Relaxed structures: PbBi2Te4

Sheets with different numbers of (0001) layers were taken from layered PbBi2Te4, stacked as in the bulk. Indices refer to the conventional cell of the ordered crystal (R-3m). Each sheet stands free in vacuum, and its atoms and in-plane lattice relaxed.

PbBi2Te4 (R-3m), relaxed in r2SCAN+rVV10 (VASP):
{"group": "R-3m", "cell": {"a": 4.448, "c": 42.82}, "sites": [["Bi", "6c", 0, 0, 0.4262], ["Pb", "3a", 0, 0, 0], ["Te", "6c", 0, 0, 0.132], ["Te", "6c", 0, 0, 0.2878]]}

A sheet of PbBi2Te4 (R-3m), 1 layer, relaxed in r2SCAN+rVV10 (VASP):
7
Lattice="4.4291 0 0 -2.2145 3.8357 0 0 0 24.3508" pbc="T T F"
Te 0 0 6.493
Bi 2.215 1.279 8.175
Te 0 2.557 10.213
Pb 0 0 12.175
Te 2.215 1.279 14.138
Bi 0 2.557 16.176
Te 0 0 17.858

A sheet of PbBi2Te4 (R-3m), 2 layers, relaxed in r2SCAN+rVV10 (VASP):
14
Lattice="4.4375 0 0 -2.2187 3.843 0 0 0 38.4057" pbc="T T F"
Te 0 0 6.37
Bi 2.219 1.281 8.047
Te 0 2.562 10.083
Pb 0 0 12.038
Te 2.219 1.281 13.999
Bi 0 2.562 16.028
Te 0 0 17.715
Te 2.219 1.281 20.691
Bi 0 2.562 22.378
Te 0 0 24.407
Pb 2.219 1.281 26.367
Te 0 2.562 28.323
Bi 0 0 30.359
Te 2.219 1.281 32.036
